Relaxed structures: Ru5Pt3Ag2

In Ru5Pt3Ag2, every Pt atom was replaced by Ni or Ir. Each began in the structure of Ru5Pt3Ag2, and the atoms and the lattice relaxed within its symmetry.

Ru5Ni3Ag2 (Cmmm), held on the lattice of Ru5Pt3Ag2, relaxed in PBE:
{"group": "Cmmm", "cell": {"a": 3.875, "b": 19.429, "c": 3.998}, "sites": [["Ag", "4j", 0, 0.1033, 0.5], ["Ni", "2c", 0, 0.5, 0.5], ["Ni", "4j", 0, 0.2958, 0.5], ["Ru", "2a", 0, 0, 0], ["Ru", "4i", 0, 0.2093, 0], ["Ru", "4i", 0, 0.4064, 0]]}
